Relaxed structures: Fe4CoNi3

Biaxial strain was applied to Fe4CoNi3 in the (100) plane. Positive strain is tensile. The atoms and the rest of the lattice relaxed, so that the only stress is the imposed one.

Fe4CoNi3 (P4mm), +1% biaxial strain in the (100) plane, spin-polarized, relaxed in PBEsol (VASP):
{"group": "Pmm2", "cell": {"a": 2.422, "b": 2.461, "c": 14.646}, "sites": [["Co", "1a", 0, 0, 0.5009], ["Fe", "1a", 0, 0, 0.2565], ["Fe", "1a", 0, 0, 0.9919], ["Fe", "1d", 0.5, 0.5, 0.1241], ["Fe", "1d", 0.5, 0.5, 0.6269], ["Ni", "1a", 0, 0, 0.7481], ["Ni", "1d", 0.5, 0.5, 0.3817], ["Ni", "1d", 0.5, 0.5, 0.8699]]}

Fe4CoNi3 (P4mm), +2% biaxial strain in the (100) plane, spin-polarized, relaxed in PBEsol (VASP):
{"group": "Pmm2", "cell": {"a": 2.41, "b": 2.485, "c": 14.791}, "sites": [["Co", "1a", 0, 0, 0.5008], ["Fe", "1a", 0, 0, 0.2566], ["Fe", "1a", 0, 0, 0.9918], ["Fe", "1d", 0.5, 0.5, 0.1241], ["Fe", "1d", 0.5, 0.5, 0.6269], ["Ni", "1a", 0, 0, 0.7481], ["Ni", "1d", 0.5, 0.5, 0.3819], ["Ni", "1d", 0.5, 0.5, 0.8697]]}

Fe4CoNi3 (P4mm), +3% biaxial strain in the (100) plane, spin-polarized, relaxed in PBEsol (VASP):
{"group": "Pmm2", "cell": {"a": 2.399, "b": 2.51, "c": 14.936}, "sites": [["Co", "1a", 0, 0, 0.5007], ["Fe", "1a", 0, 0, 0.2567], ["Fe", "1a", 0, 0, 0.9918], ["Fe", "1d", 0.5, 0.5, 0.1241], ["Fe", "1d", 0.5, 0.5, 0.6269], ["Ni", "1a", 0, 0, 0.7481], ["Ni", "1d", 0.5, 0.5, 0.382], ["Ni", "1d", 0.5, 0.5, 0.8696]]}

Fe4CoNi3 (P4mm), +3% biaxial strain in the (100) plane, other dimensions held, spin-polarized, relaxed in PBEsol (VASP):
{"group": "Pmm2", "cell": {"a": 2.437, "b": 2.51, "c": 14.936}, "sites": [["Co", "1a", 0, 0, 0.5007], ["Fe", "1a", 0, 0, 0.2568], ["Fe", "1a", 0, 0, 0.9915], ["Fe", "1d", 0.5, 0.5, 0.124], ["Fe", "1d", 0.5, 0.5, 0.6271], ["Ni", "1a", 0, 0, 0.7481], ["Ni", "1d", 0.5, 0.5, 0.3823], ["Ni", "1d", 0.5, 0.5, 0.8695]]}
